Relaxed structures: WMoS2Te2

Sheets with different numbers of (100) layers were taken from layered WMoS2Te2, stacked as in the bulk. Indices refer to the conventional cell of the ordered crystal (Cm). Each sheet stands free in vacuum, and its atoms and in-plane lattice relaxed.

A sheet of WMoS2Te2 (Cm), 1 layer, relaxed in r2SCAN+D3(BJ):
6
Lattice="5.7762 0 0 0 3.3448 0 0 0 16.7414" pbc="T T F"
Te 0.974 1.672 6.522
S 3.838 0 6.842
Mo 5.694 0 8.367
W 2.974 1.672 8.367
S 3.838 0 9.893
Te 0.974 1.672 10.213

A sheet of WMoS2Te2 (Cm), 1 layer, relaxed in rVV10:
6
Lattice="5.852 0 0 0 3.3944 0 0 0 16.7414" pbc="T T F"
Te 0.987 1.697 6.49
S 3.888 0 6.819
Mo 5.769 0 8.367
W 3.015 1.697 8.367
S 3.888 0 9.915
Te 0.987 1.697 10.245

A sheet of WMoS2Te2 (Cm), 2 layers, relaxed in r2SCAN+D3(BJ):
12
Lattice="5.7791 0 0 0 3.3433 0 0 0 23.6498" pbc="T T F"
Te 0.965 1.672 6.525
S 3.833 0 6.84
Mo 5.685 0 8.37
W 2.969 1.672 8.363
S 3.826 0 9.894
Te 0.972 1.672 10.209
Te 5.315 0 13.436
S 2.414 1.672 13.749
W 1.544 0 15.272
Mo 4.265 1.672 15.281
S 2.406 1.672 16.799
Te 5.326 0 17.122

A sheet of WMoS2Te2 (Cm), 2 layers, relaxed in rVV10:
12
Lattice="5.8607 0 0 0 3.3961 0 0 0 23.6498" pbc="T T F"
Te 0.984 1.698 6.482
S 3.895 0 6.806
Mo 5.772 0 8.36
W 3.022 1.698 8.351
S 3.886 0 9.906
Te 0.994 1.698 10.231
Te 5.379 0 13.415
S 2.442 1.698 13.736
W 1.561 0 15.282
Mo 4.317 1.698 15.293
S 2.432 1.698 16.833
Te 5.394 0 17.166
